Monoclinic Fe2Te3O12 from first principles

Fe2Te3O12 was modelled from Fe2Se3O12 (P21/c) by replacing Se by Te.

r2SCAN: meta-GGA DFT, gave the structure
HSE06: hybrid DFT, relaxed for itself

Computing times, on virtual CPUs of a shared Intel Xeon server
Method | k-points | One run
r2SCAN | 3×2×2 | 3.1 min on 16 CPUs
r2SCAN+rVV10 | 3×2×2 | 87 s on 12 CPUs
HSE06 | 2×2×2 | 3.9 min on 16 CPUs
HISS | 2×2×2 | 4.5 min on 16 CPUs
One run is the wall time to compute the 68-atom cell from scratch, at fixed geometry with those k-points, plus any analysis of its bands, orbitals and charges, which differs between methods. Semilocal runs correct the energies, forces and stresses of HSE06 and HISS for a coarse k-mesh, and a single run's time leaves them out.

Spin-orbit coupling is left out of the properties listed below, though the crystal holds Te. The HSE06 k-mesh is coarse, which can put its gap about 0.05 eV off. Bulk Fe2Te3O12 was computed with parallel spins. At its relaxed geometry under PBEsol, the lower of two antiparallel starts ends about 55 meV per magnetic atom lower, so the moment, gap and stability given are not the ground state's.

Monoclinic, P21/c (No. 14), with a = 8.903 Å, b = 9.334 Å, c = 15.081 Å, β = 124.7°
O 4e (0.497, 0.379, 0.0923), 4e (0.455, 0.178, 0.3769), 4e (0.239, 0.338, 0.4418), 4e (0.634, 0.117, 0.0612), 4e (0.534, 0.476, 0.2753), 4e (0.107, 0.924, 0.1942), 4e (0.132, 0.903, 0.0072), 4e (0.282, 0.679, 0.1686), 4e (0.124, 0.507, 0.2503), 4e (0.786, 0.424, 0.0389), 4e (0.166, 0.393, 0.0868), 4e (0.032, 0.204, 0.1931)
Fe 4e (0.872, 0.032, 0.1201), 4e (0.370, 0.528, 0.1185)
Te 4e (0.455, 0.251, 0.4899), 4e (0.253, 0.873, 0.1515), 4e (0.026, 0.380, 0.1403)

Property | Method and value
Band gap (eV) | r2SCAN gives 1.61, HSE06 gives 3.55
Formation energy (eV/atom) | r2SCAN gives −0.992, HSE06 gives −0.953
Spin moment per atom (μB) | r2SCAN gives 0.59, HSE06 gives 0.59
Volume per atom (Å³) | r2SCAN gives 15.15, HSE06 gives 15.58

In r2SCAN the valence edge is mainly O p and Fe d; the conduction edge is mainly Fe d. PBEsol in a DFT program disagrees on the band gap, giving 0.35 eV. The hybrid HISS in a DFT program disagrees on the band gap, giving 4.68 eV.

At 0 K, r2SCAN finds no imaginary vibration at the zone centre, though the machine-learned potential CHGNet 0.3.0 finds it unstable against strain.